Computed properties of VTaS4 (P-1)

This crystal was derived from VTaO4 (P2/c) by replacing O by S, then rearranging the V and Ta atoms into a pattern of space group P-1.

We optimised the atoms and lattice with plane-wave r2SCAN in our DFT code, keeping the symmetry. We then ran the hybrid HSE06 (our DFT code) on the result. For comparison we relaxed it with PBEsol (our DFT code).

Computing times, on virtual CPUs of a shared AMD EPYC server
Method | k-points | One run
r2SCAN (our DFT code) | 4×4×4 | 1.9 min on 2 CPUs
r2SCAN (GPAW) | 4×4×4 | not given
PBEsol (our DFT code) | 4×4×4 | 1.8 min on 1 CPU
v2-sregTM (VASP) | 4×4×4 | not given
r2SCAN+SOC (our DFT code) | 4×4×4 | 1.8 min on 6 CPUs
HSE06 (our DFT code) | 4×4×4 | 3 min on 8 CPUs
PBEsol+DMFT (w2dynamics) | 4×4×4 | not given
One run is the wall time to compute the 24-atom cell from scratch, at fixed geometry with those k-points, plus any analysis of its bands, orbitals and charges, which differs between methods. DMFT's k-points and times are for primitive cells, which can have fewer atoms, and one run covers its bands and all the iterations of its loop.

The formation energy's elemental references include the S8 molecule. HSE06 tends to make a metal's bands too wide and its moments too large, so a GGA is often nearer to measurement. The density of states is a broadened average over interpolated bands, and can be 20% or more from the value at the Fermi level itself. A review of the runs doubts the density of states, as the average over energy may be far from the value at the Fermi level itself, and can even change the other way.

data_VTaS4
_symmetry_space_group_name_H-M 'P-1'
_symmetry_Int_Tables_number 2
_cell_length_a 7.995
_cell_length_b 8.005
_cell_length_c 8.817
_cell_angle_alpha 114.97
_cell_angle_beta 115.3
_cell_angle_gamma 93.3
loop_
_atom_site_label
_atom_site_fract_x
_atom_site_fract_y
_atom_site_fract_z
S1 0.2315 0.1391 0.1251
S2 0.7156 0.6514 0.1255
S3 0.156 0.73 0.127
S4 0.6494 0.2277 0.1237
S5 0.6037 0.0205 0.3713
S6 0.107 0.535 0.3782
S7 0.4821 0.3905 0.6158
S8 0.0246 0.0906 0.3668
V1 0.3393 0.0624 0.4048
Ta1 0.176 0.4077 0.5938
V2 0.3428 0.0671 0.9069
Ta2 0.1797 0.4128 0.0961

Property | r2SCAN | HSE06 | PBEsol
Formation energy (eV/atom) | −1.023 | n/a | −0.936
Volume per atom (Å³) | 18.44 | n/a | 17.45
Bulk modulus (GPa) | n/a | n/a | 84
Density of states within 0.4 eV of E_F (states/eV per atom) | 0.58 | 0.36 | 0.61

It has no band gap in r2SCAN, and the states at the Fermi level are mainly V d and Ta d. It has none in HSE06 either. The machine-learned potential MACE-MPA-0 disagrees on the bulk modulus, giving 57 GPa. Dynamical mean-field theory (PBEsol+DMFT in w2dynamics; U = 4.9 eV and J = 0.64 eV on V d; a static U of 3 eV on S p) describes the paramagnet at 600 K. Such results depend on U and J, and some true Mott insulators stay metals. The paramagnet is a metal whose quasiparticles are damped, so its mass enhancement is rough. It has a mass enhancement of 2.0 and unscreened d moments of up to 1.1 μB.

At 0 K, PBEsol finds no imaginary vibration at the zone centre.